Relaxed structures from a DFT study of Al on Bi's site in Bi2Te3 (R-3m)

They can include metastable forms and reference structures, such as a clean host or a free molecule. Learned potentials proposed many of the starting structures, and made any amorphous part.

A periodic cell (AlBi19Te30, charge -2), relaxed in r2SCAN+rVV10:
50
Lattice="-10.9873 3.8061 0 -2.1975 6.3435 -10.4599 -2.1975 -8.8809 -10.4599" pbc="T T T"
Bi -13.193 -0.025 -18.871
Bi -8.721 0.065 -18.897
Te -10.975 -1.27 -17.139
Te -6.602 -1.299 -17.139
Te -13.179 2.497 -17.142
Te -13.17 -2.474 -14.264
Te -8.762 -2.463 -14.264
Te -4.347 -2.482 -14.28
Te -10.838 1.341 -14.26
Te -6.564 1.314 -14.242
Te -13.188 5.118 -14.24
Te -8.843 5.072 -14.211
Bi -13.112 0.048 -12.561
Bi -10.98 -3.773 -12.538
Bi -6.568 -3.79 -12.543
Bi -4.389 0.022 -12.532
Bi -6.607 3.846 -12.508
Bi -13.213 7.657 -12.534
Bi -8.686 0.008 -12.436
Bi -11.085 3.743 -12.418
Te -2.202 -8.872 -10.468
Te -8.785 -5.084 -10.471
Te -4.346 -4.95 -10.485
Te -10.975 -1.264 -10.479
Te -4.407 2.527 -10.451
Te -6.595 6.352 -10.473
Te -6.477 -1.351 -10.417
Te -2.369 -1.349 -10.358
Te -8.805 2.558 -10.444
Te -11.015 6.332 -10.429
Al -4.386 -2.527 -8.472
Bi -2.203 -6.303 -8.411
Bi -8.733 -2.569 -8.428
Bi -6.595 1.165 -8.392
Bi -2.264 1.176 -8.385
Bi -11.061 1.258 -8.403
Bi -4.4 5.044 -8.397
Bi -8.799 5.076 -8.389
Te -6.395 -3.728 -6.853
Te -2.385 -3.748 -6.8
Te -4.461 -0.235 -6.717
Te -8.849 -0.066 -6.669
Te -6.611 3.737 -6.668
Te -2.24 3.729 -6.658
Te -11.028 3.751 -6.649
Te -2.177 -1.188 -3.774
Te -8.775 2.59 -3.815
Te -4.39 2.564 -3.788
Bi -6.627 1.234 -2.051
Bi -2.212 1.391 -1.948

A periodic cell (AlBi19Te30), relaxed in r2SCAN+rVV10:
50
Lattice="-10.9873 3.8061 0 -2.1975 6.3435 -10.4599 -2.1975 -8.8809 -10.4599" pbc="T T T"
Bi -8.764 0.006 -18.876
Bi -13.186 -0.002 -18.837
Te -10.982 -1.28 -17.123
Te -6.604 -1.305 -17.112
Te -13.192 2.518 -17.127
Te -13.168 -2.5 -14.257
Te -8.758 -2.483 -14.252
Te -4.359 -2.477 -14.29
Te -10.939 1.308 -14.216
Te -6.575 1.334 -14.239
Te -13.173 5.132 -14.222
Te -8.816 5.1 -14.212
Bi -10.979 -3.791 -12.508
Bi -6.58 -3.764 -12.524
Bi -13.167 0.014 -12.532
Bi -8.776 0.023 -12.507
Bi -4.401 0.017 -12.512
Bi -11.012 3.834 -12.465
Bi -6.613 3.829 -12.479
Bi -13.177 7.637 -12.474
Te -2.205 -8.871 -10.452
Te -8.785 -5.068 -10.468
Te -10.985 -1.262 -10.473
Te -6.467 -1.353 -10.397
Te -2.307 -1.314 -10.382
Te -4.409 2.529 -10.446
Te -8.794 2.551 -10.441
Te -10.989 6.347 -10.43
Te -6.591 6.347 -10.44
Te -4.395 -4.836 -10.328
Al -4.408 -2.622 -8.555
Bi -2.202 -6.337 -8.415
Bi -8.755 -2.539 -8.421
Bi -6.62 1.215 -8.406
Bi -2.219 1.209 -8.408
Bi -11.038 1.268 -8.415
Bi -4.394 5.048 -8.376
Bi -8.783 5.063 -8.374
Te -6.404 -3.73 -6.892
Te -2.425 -3.719 -6.889
Te -4.436 -0.36 -6.933
Te -8.84 -0.051 -6.659
Te -2.219 3.74 -6.65
Te -6.605 3.734 -6.639
Te -11.012 3.761 -6.647
Te -2.179 -1.202 -3.759
Te -8.767 2.573 -3.786
Te -4.366 2.568 -3.802
Bi -2.188 1.27 -2.07
Bi -6.582 1.297 -2.04

A periodic cell (AlBi19Te30, charge -1, atomic moments summing to 0.5 μB), relaxed in r2SCAN+rVV10:
50
Lattice="-10.9873 3.8061 0 -2.1975 6.3435 -10.4599 -2.1975 -8.8809 -10.4599" pbc="T T T"
Te -4.407 -2.533 -20.914
Bi -13.195 -0.011 -18.851
Bi -8.749 0.043 -18.892
Te -10.985 -1.27 -17.119
Te -6.61 -1.295 -17.128
Te -13.186 2.517 -17.13
Te -13.178 -2.503 -14.26
Te -8.771 -2.48 -14.256
Te -4.369 -2.489 -14.282
Te -13.197 5.121 -14.25
Te -10.903 1.32 -14.243
Te -6.575 1.321 -14.249
Te -8.833 5.083 -14.221
Bi -10.985 -3.785 -12.516
Bi -6.579 -3.792 -12.53
Bi -13.152 0.018 -12.543
Bi -8.731 0.011 -12.464
Bi -4.404 0.017 -12.519
Bi -6.612 3.839 -12.488
Bi -13.212 7.643 -12.509
Bi -11.052 3.791 -12.447
Te -8.796 -5.079 -10.468
Te -10.988 -1.266 -10.474
Te -6.601 6.345 -10.452
Te -4.381 -4.933 -10.423
Te -6.482 -1.347 -10.408
Te -2.349 -1.338 -10.357
Te -4.412 2.527 -10.447
Te -8.807 2.553 -10.439
Te -11.008 6.338 -10.426
Al -4.385 -2.539 -8.46
Bi -2.212 -6.323 -8.422
Bi -8.744 -2.549 -8.426
Bi -6.609 1.189 -8.401
Bi -2.244 1.194 -8.395
Bi -11.057 1.261 -8.408
Bi -4.405 5.043 -8.384
Bi -8.795 5.071 -8.374
Te -6.406 -3.726 -6.853
Te -2.409 -3.737 -6.826
Te -4.445 -0.269 -6.789
Te -8.844 -0.054 -6.659
Te -6.609 3.735 -6.645
Te -2.235 3.742 -6.646
Te -11.021 3.759 -6.643
Te -2.195 -1.194 -3.765
Te -4.391 2.544 -3.804
Te -8.779 2.573 -3.796
Bi -6.613 1.262 -2.035
Bi -2.215 1.348 -1.981

A periodic cell (AlBi19Te30), relaxed in r2SCAN+rVV10:
50
Lattice="-10.9873 3.8061 0 -2.1975 6.3435 -10.4599 -2.1975 -8.8809 -10.4599" pbc="T T T"
Te -4.396 -2.524 -20.903
Bi -8.767 0 -18.865
Bi -13.181 -0.005 -18.83
Te -10.978 -1.291 -17.119
Te -6.598 -1.308 -17.102
Te -13.195 2.511 -17.114
Te -13.156 -2.506 -14.251
Te -4.358 -2.477 -14.279
Te -8.748 -2.486 -14.248
Te -10.943 1.307 -14.218
Te -6.579 1.34 -14.246
Te -13.179 5.138 -14.216
Te -8.809 5.115 -14.214
Bi -10.973 -3.791 -12.499
Bi -6.574 -3.764 -12.509
Bi -13.165 0.013 -12.524
Bi -8.784 0.031 -12.522
Bi -4.401 0.021 -12.509
Bi -6.62 3.834 -12.482
Bi -13.173 7.642 -12.466
Bi -11.026 3.837 -12.45
Te -8.777 -5.068 -10.452
Te -10.979 -1.257 -10.466
Te -6.455 -1.36 -10.367
Te -2.271 -1.289 -10.423
Te -4.409 2.536 -10.445
Te -8.787 2.553 -10.447
Te -6.581 6.346 -10.439
Te -10.981 6.351 -10.437
Te -4.39 -4.817 -10.304
Al -4.494 -2.629 -8.496
Bi -2.205 -6.335 -8.402
Bi -8.767 -2.54 -8.409
Bi -6.625 1.218 -8.399
Bi -2.217 1.207 -8.423
Bi -11.05 1.27 -8.414
Bi -4.388 5.045 -8.375
Bi -8.778 5.056 -8.379
Te -2.438 -3.711 -6.883
Te -4.432 -0.35 -6.922
Te -6.444 -3.752 -6.842
Te -8.849 -0.045 -6.653
Te -2.213 3.732 -6.651
Te -11.013 3.764 -6.652
Te -6.603 3.739 -6.635
Te -2.172 -1.196 -3.758
Te -8.762 2.579 -3.779
Te -4.355 2.579 -3.799
Bi -2.181 1.268 -2.071
Bi -6.572 1.298 -2.044

A periodic cell (AlBi19Te30), relaxed in r2SCAN+rVV10:
50
Lattice="-10.9873 3.8061 0 -2.1975 6.3435 -10.4599 -2.1975 -8.8809 -10.4599" pbc="T T T"
Te -4.396 -2.52 -20.889
Bi -8.773 -0.007 -18.861
Bi -13.188 -0.009 -18.825
Te -10.986 -1.284 -17.102
Te -6.607 -1.306 -17.094
Te -13.186 2.52 -17.1
Te -4.365 -2.479 -14.267
Te -13.156 -2.509 -14.241
Te -8.76 -2.488 -14.234
Te -10.944 1.316 -14.223
Te -6.577 1.334 -14.235
Te -13.182 5.141 -14.225
Te -8.793 5.116 -14.221
Bi -10.973 -3.796 -12.484
Bi -6.584 -3.764 -12.501
Bi -13.153 0.028 -12.532
Bi -8.765 0.014 -12.466
Bi -4.397 0.024 -12.49
Bi -6.619 3.831 -12.478
Bi -13.171 7.636 -12.457
Bi -11.028 3.826 -12.447
Te -10.988 -1.261 -10.451
Te -8.782 -5.071 -10.444
Te -6.508 -1.329 -10.412
Te -2.256 -1.286 -10.416
Te -4.402 2.537 -10.436
Te -8.793 2.55 -10.427
Te -10.976 6.35 -10.421
Te -6.581 6.353 -10.426
Te -4.393 -4.769 -10.248
Bi -2.202 -6.343 -8.383
Al -4.438 -2.721 -8.356
Bi -8.77 -2.544 -8.418
Bi -6.615 1.207 -8.402
Bi -2.211 1.201 -8.426
Bi -11.038 1.266 -8.407
Bi -4.388 5.042 -8.363
Bi -8.774 5.061 -8.357
Te -4.422 -0.373 -6.91
Te -6.474 -3.768 -6.799
Te -2.386 -3.74 -6.794
Te -8.837 -0.043 -6.652
Te -6.592 3.732 -6.624
Te -2.214 3.734 -6.639
Te -11.008 3.765 -6.643
Te -2.184 -1.19 -3.755
Te -8.765 2.573 -3.773
Te -4.356 2.553 -3.804
Bi -2.185 1.265 -2.055
Bi -6.569 1.289 -2.037

A periodic cell (AlBi37Te57, charge -2), relaxed in r2SCAN+rVV10:
95
Lattice="-4.3949 10.1496 -10.4599 -15.3822 3.8061 0 -4.3949 12.687 10.4599" pbc="T T T"
Te -4.404 10.146 -10.435
Bi -17.605 12.682 -8.411
Bi -13.204 12.698 -8.4
Bi -8.807 12.661 -8.424
Te -4.403 7.577 -6.717
Te -15.386 11.403 -6.719
Te -11 11.407 -6.714
Te -6.609 11.397 -6.723
Te -17.583 15.221 -6.723
Te -13.145 15.246 -6.724
Te -8.789 15.221 -6.741
Te -4.379 10.159 -3.751
Te -10.987 6.344 -3.704
Te -6.585 6.341 -3.7
Te -17.584 10.127 -3.706
Te -13.179 10.14 -3.726
Te -8.798 10.16 -3.706
Te -10.909 13.929 -3.652
Te -15.333 13.987 -3.718
Te -6.603 13.962 -3.705
Te -13.215 17.732 -3.713
Te -17.546 17.799 -3.728
Te -8.8 17.757 -3.703
Bi -6.558 8.898 -2.052
Bi -17.539 12.7 -2.057
Bi -19.736 16.499 -2.054
Bi -13.175 5.065 -2.014
Bi -8.774 5.08 -2.008
Bi -15.364 8.871 -2.025
Bi -10.969 8.889 -2.006
Bi -13.133 12.683 -2.03
Bi -10.988 16.457 -2.008
Bi -6.596 16.492 -2.008
Bi -17.569 20.322 -2.047
Bi -13.205 20.265 -2.018
Bi -8.81 20.299 -2.014
Bi -4.38 5.213 -1.875
Bi -8.664 12.623 -1.893
Bi -15.422 16.46 -1.943
Te -10.991 3.802 0.022
Te -6.592 3.81 0.016
Te -2.2 3.806 0.016
Te -13.189 7.591 0.009
Te -8.79 7.61 -0.001
Te -15.377 11.397 -0.01
Te -10.967 11.404 0.01
Te -17.703 15.141 0.041
Te -13.197 15.205 0.017
Te -8.792 15.202 0.024
Te -19.771 19.021 0.001
Te -15.396 19.033 0.017
Te -10.98 19.017 0.028
Te -21.988 22.828 0.022
Te -17.577 22.839 0.035
Te -13.193 22.819 0.025
Te -4.389 7.788 0.06
Te -6.409 11.313 0.068
Bi -6.53 6.404 2.015
Bi -13.177 10.118 2.041
Bi -8.691 10.144 2.027
Al -4.414 10.146 1.967
Bi -17.627 10.2 2.026
Bi -15.48 13.92 2.033
Bi -6.578 13.859 2.011
Bi -17.648 17.66 2.03
Bi -13.215 17.736 2.038
Bi -19.795 21.54 2.033
Bi -11.01 21.537 2.036
Bi -15.393 6.346 2.057
Bi -10.951 6.349 2.056
Bi -11.02 13.919 2.058
Bi -8.792 17.716 2.052
Bi -15.434 21.539 2.054
Te -6.397 8.982 3.628
Te -17.803 12.788 3.59
Te -19.794 16.229 3.603
Te -15.395 8.9 3.726
Te -10.942 8.878 3.727
Te -13.225 12.654 3.728
Te -8.781 12.662 3.728
Te -6.578 16.417 3.725
Te -15.408 16.454 3.723
Te -11.003 16.46 3.74
Te -17.613 20.233 3.732
Te -13.199 20.268 3.739
Te -15.411 11.444 6.744
Te -10.972 11.43 6.748
Te -19.774 19 6.737
Te -6.608 11.416 6.753
Te -17.57 15.209 6.761
Te -13.184 15.23 6.759
Te -8.789 15.304 6.805
Bi -10.94 14.005 8.448
Bi -6.603 13.975 8.447
Bi -15.374 13.957 8.466

A periodic cell (AlBi37Te57), relaxed in r2SCAN+rVV10:
95
Lattice="-4.3949 10.1496 -10.4599 -15.3822 3.8061 0 -4.3949 12.687 10.4599" pbc="T T T"
Te -4.401 10.159 -10.446
Bi -17.593 12.677 -8.424
Bi -13.198 12.684 -8.423
Bi -8.803 12.68 -8.426
Te -4.398 7.599 -6.73
Te -15.382 11.406 -6.731
Te -10.991 11.41 -6.726
Te -6.596 11.41 -6.726
Te -17.576 15.221 -6.73
Te -13.169 15.23 -6.735
Te -8.789 15.221 -6.729
Te -10.989 6.354 -3.725
Te -6.588 6.356 -3.721
Te -17.584 10.152 -3.727
Te -13.179 10.16 -3.728
Te -8.787 10.164 -3.723
Te -4.394 10.164 -3.746
Te -10.948 13.949 -3.697
Te -15.378 13.968 -3.728
Te -6.599 13.97 -3.727
Te -17.582 17.774 -3.723
Te -13.196 17.763 -3.74
Te -8.789 17.777 -3.72
Bi -13.178 5.084 -2.025
Bi -8.781 5.086 -2.023
Bi -4.386 5.103 -2.007
Bi -15.365 8.886 -2.033
Bi -10.975 8.887 -2.023
Bi -6.579 8.902 -2.035
Bi -17.562 12.694 -2.046
Bi -13.167 12.692 -2.018
Bi -8.754 12.685 -2.002
Bi -19.776 16.51 -2.043
Bi -15.399 16.49 -2.004
Bi -10.977 16.51 -2.019
Bi -6.587 16.509 -2.02
Bi -17.581 20.319 -2.03
Bi -13.179 20.303 -2.023
Bi -8.789 20.314 -2.023
Te -10.988 3.811 0.008
Te -6.594 3.815 0.006
Te -2.199 3.825 0.012
Te -13.185 7.617 0.003
Te -8.786 7.617 -0.002
Te -15.381 11.413 -0.012
Te -10.982 11.42 0.001
Te -13.191 15.22 0.004
Te -8.794 15.212 0.01
Te -19.782 19.032 -0.002
Te -15.401 19.033 0.009
Te -10.99 19.028 0.013
Te -21.985 22.838 0.007
Te -17.585 22.835 0.013
Te -13.199 22.832 0.014
Te -4.399 7.842 0.119
Te -6.459 11.334 0.074
Te -17.697 15.157 0.058
Al -4.417 10.094 1.876
Bi -15.396 6.349 2.043
Bi -10.993 6.343 2.034
Bi -6.585 6.358 2.028
Bi -13.197 10.148 2.036
Bi -8.772 10.148 2.02
Bi -17.615 10.178 2.024
Bi -15.434 13.948 2.018
Bi -11.015 13.94 2.044
Bi -6.598 13.9 2.018
Bi -17.615 17.715 2.021
Bi -13.211 17.746 2.036
Bi -8.801 17.737 2.041
Bi -19.801 21.543 2.04
Bi -11.008 21.555 2.037
Bi -15.411 21.547 2.05
Te -6.386 8.993 3.538
Te -17.821 12.82 3.508
Te -19.792 16.166 3.476
Te -15.399 8.904 3.727
Te -10.969 8.885 3.721
Te -13.217 12.678 3.734
Te -8.794 12.679 3.735
Te -6.589 16.447 3.734
Te -15.398 16.474 3.729
Te -11.001 16.484 3.735
Te -17.605 20.263 3.736
Te -13.193 20.279 3.739
Te -15.402 11.442 6.734
Te -10.986 11.439 6.739
Te -6.607 11.455 6.748
Te -17.59 15.235 6.745
Te -13.191 15.233 6.741
Te -19.786 19.019 6.734
Te -8.797 15.294 6.777
Bi -15.384 13.971 8.439
Bi -10.995 13.967 8.458
Bi -6.581 13.977 8.462

A periodic cell (AlBi37Te57, charge -1, atomic moments summing to 0.6 μB), relaxed in r2SCAN+rVV10:
95
Lattice="-4.3949 10.1496 -10.4599 -15.3822 3.8061 0 -4.3949 12.687 10.4599" pbc="T T T"
Te -4.4 10.154 -10.455
Bi -17.591 12.681 -8.435
Bi -13.191 12.698 -8.431
Bi -8.8 12.68 -8.438
Te -13.152 15.243 -6.751
Te -4.394 7.594 -6.739
Te -15.378 11.411 -6.738
Te -10.988 11.413 -6.737
Te -6.594 11.41 -6.74
Te -17.573 15.223 -6.743
Te -8.783 15.229 -6.75
Te -4.383 10.164 -3.754
Te -6.581 6.35 -3.724
Te -10.988 6.351 -3.729
Te -17.579 10.148 -3.73
Te -13.18 10.154 -3.737
Te -8.785 10.165 -3.728
Te -10.93 13.944 -3.687
Te -15.357 13.981 -3.729
Te -6.596 13.966 -3.724
Te -13.215 17.741 -3.725
Te -17.566 17.781 -3.726
Te -8.793 17.767 -3.719
Bi -17.554 12.696 -2.053
Bi -13.18 5.079 -2.031
Bi -8.774 5.084 -2.031
Bi -4.379 5.167 -1.954
Bi -15.365 8.882 -2.039
Bi -10.969 8.893 -2.032
Bi -6.563 8.897 -2.047
Bi -13.148 12.693 -2.034
Bi -8.706 12.655 -1.958
Bi -19.761 16.503 -2.045
Bi -15.42 16.472 -1.969
Bi -10.985 16.484 -2.021
Bi -6.591 16.5 -2.021
Bi -17.576 20.316 -2.037
Bi -13.194 20.282 -2.023
Bi -8.799 20.306 -2.026
Te -10.985 3.807 -0.003
Te -6.589 3.815 -0.004
Te -2.195 3.814 0
Te -13.182 7.61 -0.007
Te -8.783 7.616 -0.017
Te -4.388 7.77 0.048
Te -15.374 11.411 -0.02
Te -10.972 11.412 -0.003
Te -13.191 15.214 0.006
Te -8.792 15.21 0.011
Te -19.776 19.026 -0.003
Te -15.4 19.033 0.011
Te -10.986 19.024 0.011
Te -21.981 22.834 0.002
Te -17.581 22.838 0.008
Te -13.195 22.828 0.008
Te -6.452 11.332 0.055
Te -17.704 15.149 0.056
Bi -10.972 6.345 2.027
Bi -15.39 6.35 2.029
Bi -6.552 6.388 2.001
Bi -13.181 10.137 2.027
Bi -8.731 10.147 2.013
Al -4.393 10.146 1.952
Bi -17.615 10.189 2.003
Bi -15.449 13.938 2.021
Bi -11.011 13.931 2.04
Bi -6.587 13.88 2.012
Bi -17.627 17.697 2.025
Bi -13.208 17.743 2.027
Bi -8.793 17.729 2.033
Bi -19.793 21.546 2.03
Bi -15.415 21.548 2.039
Bi -11.003 21.552 2.023
Te -17.798 12.796 3.549
Te -6.384 8.989 3.572
Te -19.788 16.226 3.559
Te -15.393 8.903 3.709
Te -10.955 8.878 3.71
Te -13.212 12.667 3.723
Te -8.787 12.668 3.726
Te -6.583 16.437 3.72
Te -15.397 16.469 3.721
Te -10.996 16.475 3.726
Te -17.601 20.261 3.728
Te -13.191 20.28 3.727
Te -15.404 11.435 6.731
Te -10.983 11.429 6.739
Te -6.611 11.43 6.745
Te -17.584 15.224 6.742
Te -13.188 15.23 6.737
Te -19.785 19.017 6.724
Te -8.795 15.288 6.773
Bi -15.378 13.963 8.438
Bi -10.966 13.983 8.438
Bi -6.599 13.974 8.438

A periodic cell (AlBi37Te57), relaxed in r2SCAN+rVV10:
95
Lattice="-4.3949 10.1496 -10.4599 -15.3822 3.8061 0 -4.3949 12.687 10.4599" pbc="T T T"
Te -4.4 10.157 -10.445
Bi -17.584 12.684 -8.404
Bi -13.19 12.695 -8.404
Bi -8.797 12.689 -8.409
Te -4.401 7.606 -6.693
Te -15.386 11.416 -6.69
Te -10.994 11.415 -6.693
Te -6.599 11.424 -6.691
Te -17.579 15.233 -6.692
Te -13.17 15.249 -6.691
Te -8.791 15.236 -6.694
Te -10.986 6.342 -3.76
Te -6.589 6.344 -3.752
Te -17.579 10.148 -3.759
Te -13.181 10.146 -3.764
Te -8.787 10.152 -3.756
Te -4.392 10.151 -3.778
Te -15.371 13.958 -3.759
Te -6.594 13.96 -3.757
Te -17.574 17.767 -3.763
Te -8.803 17.769 -3.755
Te -10.95 13.943 -3.736
Te -13.192 17.758 -3.74
Bi -17.57 12.695 -2.054
Bi -19.774 16.499 -2.055
Bi -13.183 5.076 -2.04
Bi -8.791 5.077 -2.034
Bi -4.391 5.081 -2.036
Bi -15.374 8.873 -2.049
Bi -10.985 8.88 -2.036
Bi -6.588 8.892 -2.048
Bi -13.174 12.68 -2.029
Bi -8.771 12.682 -2.024
Bi -15.394 16.489 -2.031
Bi -10.981 16.499 -2.023
Bi -6.603 16.506 -2.038
Bi -17.591 20.313 -2.049
Bi -13.19 20.307 -2.03
Bi -8.795 20.307 -2.038
Te -10.989 3.811 0.012
Te -6.593 3.82 0.009
Te -2.202 3.82 0.011
Te -13.186 7.615 0.005
Te -8.788 7.616 -0.002
Te -15.379 11.409 -0.013
Te -10.979 11.418 0.004
Te -13.197 15.222 0.001
Te -8.795 15.212 0.011
Te -19.784 19.036 -0.008
Te -15.402 19.027 0
Te -10.992 19.029 0.013
Te -21.985 22.838 0.008
Te -17.587 22.839 0.011
Te -13.199 22.836 0.019
Te -4.395 7.828 0.117
Te -6.452 11.339 0.08
Te -17.702 15.154 0.062
Al -4.414 10.107 1.887
Bi -6.575 6.376 2.045
Bi -17.608 10.184 2.04
Bi -8.756 10.152 2.039
Bi -6.589 13.909 2.028
Bi -15.43 13.96 2.025
Bi -17.606 17.717 2.021
Bi -13.201 17.756 2.049
Bi -15.39 6.358 2.058
Bi -10.985 6.353 2.052
Bi -13.188 10.154 2.055
Bi -11.009 13.947 2.057
Bi -8.794 17.744 2.054
Bi -19.791 21.549 2.055
Bi -15.407 21.55 2.058
Bi -10.999 21.564 2.053
Te -17.817 12.829 3.539
Te -19.785 16.191 3.509
Te -6.377 9.013 3.555
Te -15.399 8.912 3.767
Te -10.968 8.894 3.765
Te -13.225 12.692 3.766
Te -8.794 12.689 3.764
Te -15.402 16.486 3.757
Te -11.002 16.492 3.77
Te -6.589 16.461 3.765
Te -17.607 20.264 3.766
Te -13.197 20.294 3.772
Te -15.41 11.435 6.693
Te -10.986 11.433 6.704
Te -6.605 11.427 6.712
Te -17.588 15.227 6.704
Te -13.19 15.222 6.708
Te -8.794 15.263 6.738
Te -19.783 18.999 6.697
Bi -15.395 13.964 8.422
Bi -11.006 13.961 8.448
Bi -6.585 13.956 8.447

A periodic cell (AlBi19Te30), relaxed in HSE06:
50
Lattice="-10.9873 3.8061 0 -2.1975 6.3435 -10.4599 -2.1975 -8.8809 -10.4599" pbc="T T T"
Bi -8.762 0.005 -18.886
Bi -13.184 -0.004 -18.846
Te -10.978 -1.273 -17.152
Te -13.188 2.525 -17.157
Te -6.6 -1.298 -17.14
Te -4.363 -2.484 -14.259
Te -13.17 -2.508 -14.229
Te -8.761 -2.488 -14.224
Te -10.943 1.301 -14.188
Te -6.579 1.327 -14.21
Te -13.175 5.123 -14.194
Te -8.818 5.095 -14.184
Bi -10.98 -3.791 -12.5
Bi -6.583 -3.764 -12.515
Bi -13.168 0.013 -12.523
Bi -8.778 0.024 -12.498
Bi -4.402 0.019 -12.502
Bi -11.012 3.834 -12.457
Bi -6.616 3.829 -12.469
Bi -13.178 7.636 -12.466
Te -2.205 -8.871 -10.452
Te -8.786 -5.069 -10.467
Te -10.984 -1.264 -10.473
Te -6.466 -1.352 -10.398
Te -2.307 -1.314 -10.382
Te -4.41 2.531 -10.446
Te -8.795 2.551 -10.44
Te -10.989 6.345 -10.431
Te -6.59 6.347 -10.441
Te -4.396 -4.834 -10.328
Al -4.407 -2.622 -8.563
Bi -2.202 -6.336 -8.423
Bi -8.752 -2.539 -8.43
Bi -6.618 1.214 -8.415
Bi -2.218 1.21 -8.416
Bi -11.037 1.267 -8.424
Bi -4.394 5.048 -8.384
Bi -8.781 5.063 -8.383
Te -4.432 -0.353 -6.96
Te -6.402 -3.725 -6.921
Te -2.423 -3.711 -6.917
Te -8.836 -0.045 -6.688
Te -6.603 3.739 -6.668
Te -2.217 3.749 -6.678
Te -11.008 3.768 -6.677
Te -8.771 2.566 -3.758
Te -4.369 2.561 -3.774
Te -2.184 -1.209 -3.728
Bi -2.189 1.271 -2.061
Bi -6.584 1.299 -2.031

A periodic cell (AlBi19Te30, charge -1, net moment 1 μB), relaxed in HSE06:
50
Lattice="-10.9873 3.8061 0 -2.1975 6.3435 -10.4599 -2.1975 -8.8809 -10.4599" pbc="T T T"
Te -4.406 -2.533 -20.915
Bi -13.193 -0.017 -18.859
Bi -8.74 0.042 -18.899
Te -10.981 -1.271 -17.158
Te -6.607 -1.297 -17.16
Te -13.195 2.511 -17.174
Te -13.177 -2.493 -14.225
Te -8.768 -2.486 -14.22
Te -4.368 -2.49 -14.246
Te -10.912 1.312 -14.187
Te -6.576 1.316 -14.207
Te -13.189 5.122 -14.203
Te -8.838 5.085 -14.175
Bi -10.987 -3.783 -12.51
Bi -6.577 -3.784 -12.518
Bi -13.159 0.019 -12.53
Bi -8.73 0.007 -12.456
Bi -4.403 0.017 -12.514
Bi -6.614 3.841 -12.484
Bi -13.21 7.647 -12.5
Bi -11.052 3.79 -12.436
Te -8.794 -5.078 -10.466
Te -10.987 -1.265 -10.474
Te -4.412 2.529 -10.45
Te -6.6 6.346 -10.456
Te -4.383 -4.939 -10.426
Te -6.483 -1.346 -10.409
Te -2.347 -1.333 -10.362
Te -8.808 2.551 -10.444
Te -11.006 6.337 -10.43
Al -4.383 -2.544 -8.477
Bi -2.216 -6.319 -8.431
Bi -8.743 -2.55 -8.431
Bi -6.608 1.181 -8.411
Bi -2.243 1.189 -8.408
Bi -11.061 1.261 -8.42
Bi -4.401 5.041 -8.389
Bi -8.8 5.069 -8.383
Te -6.406 -3.728 -6.897
Te -2.406 -3.736 -6.863
Te -4.444 -0.268 -6.83
Te -8.846 -0.054 -6.698
Te -6.612 3.735 -6.685
Te -2.234 3.74 -6.682
Te -11.026 3.754 -6.678
Te -8.783 2.575 -3.765
Te -4.39 2.561 -3.755
Te -2.188 -1.19 -3.718
Bi -6.617 1.267 -2.03
Bi -2.212 1.354 -1.974

A periodic cell (AlBi19Te30, charge -2), relaxed in HSE06:
50
Lattice="-10.9873 3.8061 0 -2.1975 6.3435 -10.4599 -2.1975 -8.8809 -10.4599" pbc="T T T"
Bi -13.189 -0.025 -18.88
Bi -8.715 0.076 -18.908
Te -10.977 -1.266 -17.17
Te -6.6 -1.292 -17.173
Te -13.178 2.504 -17.176
Te -4.357 -2.489 -14.252
Te -13.166 -2.48 -14.233
Te -8.769 -2.473 -14.233
Te -10.839 1.341 -14.238
Te -6.563 1.313 -14.217
Te -13.187 5.117 -14.22
Te -8.841 5.077 -14.188
Bi -13.117 0.049 -12.554
Bi -10.981 -3.771 -12.525
Bi -6.569 -3.791 -12.535
Bi -4.387 0.024 -12.53
Bi -6.613 3.85 -12.498
Bi -13.218 7.656 -12.526
Bi -8.685 0.009 -12.426
Bi -11.084 3.742 -12.406
Te -2.202 -8.873 -10.466
Te -8.788 -5.083 -10.47
Te -4.346 -4.953 -10.485
Te -10.976 -1.265 -10.479
Te -4.406 2.529 -10.455
Te -6.591 6.352 -10.475
Te -2.374 -1.353 -10.361
Te -6.478 -1.345 -10.421
Te -8.805 2.556 -10.444
Te -11.01 6.332 -10.429
Al -4.386 -2.527 -8.472
Bi -2.205 -6.296 -8.419
Bi -8.721 -2.566 -8.437
Bi -6.588 1.156 -8.402
Bi -2.263 1.167 -8.402
Bi -11.073 1.255 -8.412
Bi -4.398 5.039 -8.404
Bi -8.794 5.079 -8.396
Te -6.398 -3.731 -6.86
Te -2.382 -3.753 -6.809
Te -4.458 -0.222 -6.741
Te -8.842 -0.057 -6.705
Te -6.605 3.742 -6.696
Te -2.241 3.733 -6.691
Te -11.024 3.755 -6.686
Te -8.777 2.583 -3.78
Te -4.395 2.557 -3.759
Te -2.183 -1.2 -3.743
Bi -6.63 1.231 -2.036
Bi -2.218 1.395 -1.933
